Relaxed structures: Ga7As4Sb3

In Ga7As4Sb3, one Sb atom in 6 (site 1 of 3) was replaced by Ge, Se or Sn. All runs used one cell of 28 atoms, in which the atoms and the lattice relaxed.

Ga7As4Sb3 (P1), relaxed in r2SCAN:
28
Lattice="-1.1587 -4.1534 5.7372 1.1588 -4.1539 -5.7375 14.8181 2.0766 0.0089" pbc="T T T"
Ga 1.271 -4.154 -5.613
Ga 5.278 -4.154 -4.785
Sb 13.591 -2.077 -4.718
As 2.988 -4.153 -3.859
Ga 13.145 -4.154 -3.207
As 7.053 -4.154 -3.061
Ga 2.656 -2.077 -2.541
As 10.874 -4.154 -2.284
Ga 6.835 -2.077 -1.68
Sb 15.093 -4.154 -1.424
Sb 15.093 0 -1.423
Ga 10.633 -2.077 -0.918
Sb 4.43 -6.23 -0.598
Sb 4.43 -2.077 -0.597
Ga 0.113 -4.154 0.124
As 8.431 -6.23 0.195
As 8.431 -2.077 0.195
Ga 4.119 -4.154 0.952
Sb 12.432 -2.077 1.02
Ga 8.112 -4.154 1.562
Ga 8.112 0 1.562
As 1.829 -4.153 1.879
Ga 11.986 -4.154 2.53
As 5.894 -4.153 2.677
Ga 1.498 -2.077 3.196
As 9.715 -4.153 3.453
Ga 5.676 -2.077 4.057
Ga 9.474 -2.077 4.819

Ga7As4Sb3 (P1), relaxed in PBEsol:
28
Lattice="-1.1578 -4.1404 5.733 1.1579 -4.1413 -5.7336 14.7949 2.0703 0.0067" pbc="T T T"
Ga 1.273 -4.142 -5.6
Ga 5.274 -4.142 -4.781
Sb 13.574 -2.071 -4.721
As 2.988 -4.141 -3.854
Ga 13.117 -4.142 -3.202
As 7.043 -4.141 -3.059
Ga 2.653 -2.071 -2.537
As 10.85 -4.141 -2.285
Ga 6.828 -2.071 -1.684
Sb 15.066 -4.141 -1.431
Sb 15.066 0 -1.43
Ga 10.616 -2.071 -0.92
Sb 4.426 -6.211 -0.599
Sb 4.426 -2.07 -0.599
Ga 0.115 -4.141 0.133
As 8.418 -6.211 0.194
As 8.418 -2.07 0.194
Ga 4.116 -4.141 0.952
Sb 12.416 -2.07 1.012
Ga 8.096 -4.141 1.554
Ga 8.096 0 1.554
As 1.831 -4.14 1.879
Ga 11.959 -4.141 2.532
As 5.886 -4.14 2.674
Ga 1.495 -2.07 3.196
As 9.692 -4.14 3.449
Ga 5.67 -2.07 4.05
Ga 9.458 -2.07 4.813

Ga7As4Sb3 (P1), relaxed in HSE06:
28
Lattice="-1.1626 -4.1581 5.755 1.1629 -4.157 -5.7542 14.8545 2.0782 0.0057" pbc="T T T"
Ga 1.272 -4.157 -5.63
Ga 5.29 -4.157 -4.801
Sb 13.627 -2.079 -4.735
As 2.994 -4.157 -3.872
Ga 13.183 -4.158 -3.218
As 7.07 -4.158 -3.073
Ga 2.662 -2.078 -2.546
As 10.905 -4.158 -2.293
Ga 6.849 -2.079 -1.685
Sb 15.131 -4.158 -1.431
Sb 15.131 -0.001 -1.432
Ga 10.662 -2.079 -0.919
Sb 4.44 -6.236 -0.601
Sb 4.44 -2.079 -0.602
Ga 0.109 -4.157 0.125
As 8.452 -6.237 0.193
As 8.452 -2.079 0.193
Ga 4.127 -4.157 0.954
Sb 12.464 -2.08 1.02
Ga 8.133 -4.158 1.568
Ga 8.132 0 1.567
As 1.831 -4.158 1.883
Ga 12.02 -4.158 2.537
As 5.907 -4.158 2.682
Ga 1.499 -2.079 3.209
As 9.743 -4.159 3.462
Ga 5.686 -2.079 4.07
Ga 9.499 -2.08 4.835

Ge substituting for Sb (site 1 of 3) in Ga7As4Sb3 (P1), 1 in 6, relaxed in r2SCAN:
28
Lattice="-1.1592 -4.1111 5.7386 1.1439 -4.0937 -5.729 14.7647 2.0786 0.0136" pbc="T T T"
Ga 1.279 -4.1 -5.574
Sb 13.539 -2.025 -4.719
As 3 -4.086 -3.85
Ga 13.085 -4.074 -3.165
As 6.978 -4.073 -3.06
Ga 2.799 -2.042 -2.43
As 10.81 -4.081 -2.278
Ga 6.642 -2.028 -1.628
Sb 0.278 -6.155 -1.43
Sb 0.331 -2.054 -1.448
Ga 10.551 -2.028 -0.904
Sb 4.397 -6.146 -0.575
Ge 4.416 -2.045 -0.617
As 8.365 -6.139 0.203
Ga 0.122 -4.093 0.16
As 8.344 -2.036 0.181
Ga 4.117 -3.953 0.887
Ga 4.127 -0.126 0.883
Sb 12.377 -2.034 1.011
Ga 8.047 -4.081 1.572
Ga 8.05 0.011 1.567
As 1.848 -4.119 1.883
Ga 11.954 -4.082 2.577
As 5.83 -4.105 2.673
Ga 1.524 -2.052 3.188
As 9.669 -4.092 3.454
Ga 5.637 -2.04 4.04
Ga 9.42 -2.039 4.83

Ge substituting for Sb (site 1 of 3) in Ga7As4Sb3 (P1), 1 in 6, relaxed in PBEsol:
28
Lattice="-1.1475 -4.1088 5.7106 1.1382 -4.094 -5.7018 14.719 2.0674 0.0272" pbc="T T T"
Ga 1.28 -4.101 -5.549
Sb 13.5 -2.033 -4.689
As 2.996 -4.082 -3.827
Ga 13.045 -4.082 -3.142
As 6.951 -4.076 -3.036
Ga 2.792 -2.043 -2.414
As 10.773 -4.088 -2.258
Ga 6.621 -2.036 -1.613
Sb 0.279 -6.153 -1.427
Sb 0.328 -2.052 -1.446
Ga 10.523 -2.036 -0.891
Sb 4.384 -6.148 -0.559
Ge 4.4 -2.048 -0.6
As 8.341 -6.144 0.212
Ga 0.132 -4.092 0.157
As 8.319 -2.042 0.191
Ga 4.115 -3.959 0.878
Ga 4.119 -0.128 0.874
Sb 12.348 -2.041 1.013
Ga 8.024 -4.087 1.571
Ga 8.023 0.004 1.566
As 1.852 -4.12 1.878
Ga 11.921 -4.089 2.573
As 5.811 -4.112 2.67
Ga 1.528 -2.052 3.174
As 9.641 -4.097 3.448
Ga 5.621 -2.046 4.025
Ga 9.399 -2.045 4.816

Ge substituting for Sb (site 1 of 3) in Ga7As4Sb3 (P1), 1 in 6, relaxed in HSE06:
28
Lattice="-1.1609 -4.0977 5.7586 1.157 -4.0978 -5.7592 14.8215 2.0555 0.0092" pbc="T T T"
Ga 1.286 -4.107 -5.599
Sb 13.601 -2.044 -4.751
As 3.018 -4.086 -3.876
Ga 13.144 -4.094 -3.184
As 7.02 -4.081 -3.086
Ga 2.8 -2.049 -2.444
As 10.863 -4.093 -2.3
Ga 6.68 -2.043 -1.64
Sb 0.33 -2.05 -1.463
Sb 15.108 -4.092 -1.438
Ga 10.601 -2.044 -0.913
Sb 4.427 -6.144 -0.595
Ge 4.442 -2.046 -0.639
As 8.412 -6.143 0.189
Ga 0.122 -4.09 0.16
As 8.388 -2.044 0.171
Ga 4.135 -3.958 0.898
Ga 4.138 -0.135 0.899
Sb 12.433 -2.045 1.004
Ga 8.087 -4.087 1.57
Ga 8.084 -0.002 1.57
As 1.857 -4.109 1.882
Ga 12.003 -4.093 2.582
As 5.864 -4.104 2.672
Ga 1.524 -2.049 3.204
As 9.714 -4.094 3.458
Ga 5.663 -2.044 4.055
Ga 9.46 -2.046 4.847

Se substituting for Sb (site 1 of 3) in Ga7As4Sb3 (P1), 1 in 6, relaxed in r2SCAN:
28
Lattice="-1.1632 -4.1712 5.7551 1.1585 -4.134 -5.7291 14.8186 2.0847 -0.0032" pbc="T T T"
Ga 1.269 -4.121 -5.589
Ga 5.283 -4.145 -4.804
Sb 13.592 -2.058 -4.71
As 3.016 -4.159 -3.847
Ga 13.129 -4.132 -3.2
As 7.026 -4.162 -3.062
Ga 2.717 -2.056 -2.536
As 10.86 -4.141 -2.271
Ga 6.802 -2.059 -1.704
Sb 15.081 -4.145 -1.414
Sb 0.329 -2.081 -1.394
Ga 10.593 -2.062 -0.92
Sb 4.432 -6.227 -0.613
Se 4.442 -2.077 -0.598
As 8.431 -6.227 0.216
Ga 0.087 -4.163 0.155
As 8.371 -2.078 0.199
Ga 4.122 -4.131 0.942
Sb 12.401 -2.08 1.027
Ga 8.121 -4.159 1.582
Ga 8.109 0.012 1.563
As 1.848 -4.14 1.887
Ga 12.012 -4.151 2.562
As 5.875 -4.139 2.676
Ga 1.476 -2.083 3.204
As 9.724 -4.163 3.473
Ga 5.688 -2.084 4.073
Ga 9.477 -2.084 4.824

Se substituting for Sb (site 1 of 3) in Ga7As4Sb3 (P1), 1 in 6, relaxed in PBEsol:
28
Lattice="-1.1602 -4.1619 5.7373 1.1553 -4.1252 -5.7118 14.782 2.0804 -0.0025" pbc="T T T"
Ga 1.27 -4.11 -5.571
Ga 5.271 -4.139 -4.794
Sb 13.563 -2.053 -4.697
As 3.011 -4.15 -3.833
Ga 13.09 -4.122 -3.193
As 7.009 -4.153 -3.052
Ga 2.716 -2.052 -2.523
As 10.827 -4.131 -2.262
Ga 6.779 -2.054 -1.699
Sb 15.036 -4.136 -1.414
Sb 0.33 -2.077 -1.39
Ga 10.564 -2.057 -0.917
Sb 4.422 -6.214 -0.615
Se 4.432 -2.073 -0.596
As 8.415 -6.213 0.219
Ga 0.087 -4.157 0.155
As 8.347 -2.073 0.202
Ga 4.114 -4.121 0.935
Sb 12.37 -2.076 1.022
Ga 8.102 -4.151 1.577
Ga 8.086 0.014 1.557
As 1.844 -4.131 1.883
Ga 11.984 -4.142 2.556
As 5.862 -4.13 2.67
Ga 1.466 -2.078 3.194
As 9.7 -4.153 3.465
Ga 5.679 -2.079 4.061
Ga 9.458 -2.078 4.81

Se substituting for Sb (site 1 of 3) in Ga7As4Sb3 (P1), 1 in 6, relaxed in HSE06:
28
Lattice="-1.166 -4.1591 5.7626 1.1653 -4.1492 -5.7555 14.8583 2.0782 -0.0027" pbc="T T T"
Ga 1.273 -4.139 -5.616
Ga 5.3 -4.168 -4.833
Sb 13.635 -2.071 -4.733
As 3.026 -4.17 -3.873
Ga 13.172 -4.149 -3.22
As 7.05 -4.173 -3.087
Ga 2.721 -2.071 -2.549
As 10.896 -4.15 -2.291
Ga 6.823 -2.072 -1.72
Sb 15.124 -4.152 -1.432
Sb 0.33 -2.082 -1.406
Ga 10.626 -2.074 -0.923
Sb 4.444 -6.228 -0.629
Se 4.452 -2.078 -0.62
Ga 0.086 -4.165 0.15
As 8.459 -6.23 0.201
As 8.398 -2.08 0.189
Ga 4.133 -4.13 0.932
Sb 12.439 -2.082 1.022
Ga 8.145 -4.162 1.581
Ga 8.131 0.008 1.568
As 1.854 -4.138 1.882
Ga 12.049 -4.156 2.561
As 5.892 -4.135 2.671
Ga 1.478 -2.08 3.212
As 9.757 -4.16 3.472
Ga 5.698 -2.08 4.082
Ga 9.504 -2.08 4.838

Sn substituting for Sb (site 1 of 3) in Ga7As4Sb3 (P1), 1 in 6, relaxed in r2SCAN:
28
Lattice="-1.173 -4.0882 5.8124 1.1731 -4.089 -5.8129 14.8538 2.0441 -0.0206" pbc="T T T"
Ga 1.275 -4.106 -5.679
Ga 5.294 -4.142 -4.799
Sb 13.629 -2.045 -4.822
As 2.98 -4.08 -3.921
Ga 13.184 -4.092 -3.254
As 7.104 -4.078 -3.112
Ga 2.669 -2.045 -2.55
As 10.909 -4.089 -2.345
Ga 6.846 -2.044 -1.689
Sb 15.135 -4.089 -1.478
Sb 15.115 0 -1.512
Ga 10.67 -2.043 -0.951
Sn 4.454 -2.045 -0.674
Sb 4.446 -6.133 -0.617
Ga 0.112 -4.072 0.134
As 8.452 -6.133 0.176
As 8.48 -2.044 0.165
Ga 4.121 -4.036 1.014
Sb 12.47 -2.043 0.99
Ga 8.127 -4.076 1.553
Ga 8.135 -0.012 1.558
As 1.81 -4.096 1.894
Ga 11.987 -4.086 2.549
As 5.927 -4.098 2.7
Ga 1.492 -2.044 3.234
As 9.721 -4.088 3.463
Ga 5.694 -2.044 4.094
Ga 9.477 -2.046 4.862

Sn substituting for Sb (site 1 of 3) in Ga7As4Sb3 (P1), 1 in 6, relaxed in PBEsol:
28
Lattice="-1.1699 -4.074 5.7978 1.17 -4.0752 -5.7986 14.8194 2.0372 -0.0195" pbc="T T T"
Ga 1.275 -4.094 -5.665
Ga 5.283 -4.131 -4.784
Sb 13.601 -2.039 -4.812
As 2.975 -4.066 -3.909
Ga 13.149 -4.078 -3.246
As 7.088 -4.063 -3.102
Ga 2.656 -2.038 -2.542
As 10.879 -4.075 -2.339
Ga 6.835 -2.037 -1.683
Sb 15.096 -4.075 -1.477
Sb 15.073 0 -1.514
Ga 10.651 -2.037 -0.947
Sn 4.445 -2.038 -0.675
Sb 4.436 -6.112 -0.613
Ga 0.117 -4.057 0.134
As 8.433 -6.112 0.178
As 8.465 -2.036 0.166
Ga 4.113 -4.021 1.014
Sb 12.449 -2.036 0.986
Ga 8.105 -4.062 1.547
Ga 8.115 -0.013 1.552
As 1.809 -4.083 1.891
Ga 11.95 -4.072 2.54
As 5.913 -4.085 2.696
Ga 1.487 -2.037 3.229
As 9.69 -4.073 3.455
Ga 5.681 -2.037 4.085
Ga 9.458 -2.038 4.852
